Relaxed structures: Pb7S5Se2

In Pb7S5Se2, every Pb atom was replaced by Ge, Cd or Sn. Each began in the structure of Pb7S5Se2, and the atoms and the lattice relaxed within its symmetry.

Pb7S5Se2 (C2/m), relaxed in r2SCAN:
{"group": "C2/m", "cell": {"a": 18.591, "b": 4.267, "c": 10.448, "beta": 112.01}, "sites": [["Pb", "2d", 0, 0.5, 0.5], ["Pb", "4i", 0.0732, 0, 0.2123], ["Pb", "4i", 0.1457, 0.5, 0.9386], ["Pb", "4i", 0.2156, 0, 0.639], ["S", "2b", 0, 0.5, 0], ["S", "4i", 0.1416, 0.5, 0.4268], ["S", "4i", 0.2172, 0, 0.1486], ["Se", "4i", 0.0729, 0, 0.7193]]}

Pb7S5Se2 (C2/m), relaxed in r2SCAN+rVV10:
{"group": "C2/m", "cell": {"a": 18.485, "b": 4.243, "c": 10.387, "beta": 112.0}, "sites": [["Pb", "2d", 0, 0.5, 0.5], ["Pb", "4i", 0.0732, 0, 0.2122], ["Pb", "4i", 0.1458, 0.5, 0.939], ["Pb", "4i", 0.2155, 0, 0.6386], ["S", "2b", 0, 0.5, 0], ["S", "4i", 0.1414, 0.5, 0.4266], ["S", "4i", 0.2176, 0, 0.149], ["Se", "4i", 0.0729, 0, 0.7195]]}

Ge7S5Se2 (C2/m), unstable to distortion according to a learned potential, relaxed in PBEsol:
{"group": "C2/m", "cell": {"a": 16.649, "b": 3.822, "c": 9.363, "beta": 112.03}, "sites": [["Ge", "2d", 0, 0.5, 0.5], ["Ge", "4i", 0.0738, 0, 0.2125], ["Ge", "4i", 0.1454, 0.5, 0.939], ["Ge", "4i", 0.2167, 0, 0.6396], ["S", "2b", 0, 0.5, 0], ["S", "4i", 0.1422, 0.5, 0.4278], ["S", "4i", 0.2165, 0, 0.1483], ["Se", "4i", 0.0729, 0, 0.7195]]}

Sn7S5Se2 (C2/m), unstable to distortion according to a learned potential, relaxed in r2SCAN+rVV10:
{"group": "C2/m", "cell": {"a": 18.001, "b": 4.134, "c": 10.099, "beta": 111.98}, "sites": [["S", "2b", 0, 0.5, 0], ["S", "4i", 0.141, 0.5, 0.4262], ["S", "4i", 0.2184, 0, 0.15], ["Se", "4i", 0.073, 0, 0.7201], ["Sn", "2d", 0, 0.5, 0.5], ["Sn", "4i", 0.0733, 0, 0.2124], ["Sn", "4i", 0.1457, 0.5, 0.9388], ["Sn", "4i", 0.2161, 0, 0.6395]]}

Sn7S5Se2 (C2/m), held on the lattice of Pb7S5Se2, relaxed in r2SCAN:
{"group": "C2/m", "cell": {"a": 18.592, "b": 4.267, "c": 10.446, "beta": 112.0}, "sites": [["S", "2b", 0, 0.5, 0], ["S", "4i", 0.1381, 0.5, 0.4194], ["S", "4i", 0.2111, 0, 0.1605], ["Se", "4i", 0.0771, 0, 0.7212], ["Sn", "2d", 0, 0.5, 0.5], ["Sn", "4i", 0.0793, 0, 0.2274], ["Sn", "4i", 0.1304, 0.5, 0.9341], ["Sn", "4i", 0.2248, 0, 0.6527]]}

Sn7S5Se2 (C2/m), held on the lattice of Pb7S5Se2, relaxed in PBEsol:
{"group": "C2/m", "cell": {"a": 18.367, "b": 4.216, "c": 10.319, "beta": 112.0}, "sites": [["S", "2b", 0, 0.5, 0], ["S", "4i", 0.1421, 0.5, 0.4268], ["S", "4i", 0.2165, 0, 0.1485], ["Se", "4i", 0.0728, 0, 0.7192], ["Sn", "2d", 0, 0.5, 0.5], ["Sn", "4i", 0.0736, 0, 0.213], ["Sn", "4i", 0.1448, 0.5, 0.9379], ["Sn", "4i", 0.2172, 0, 0.6407]]}
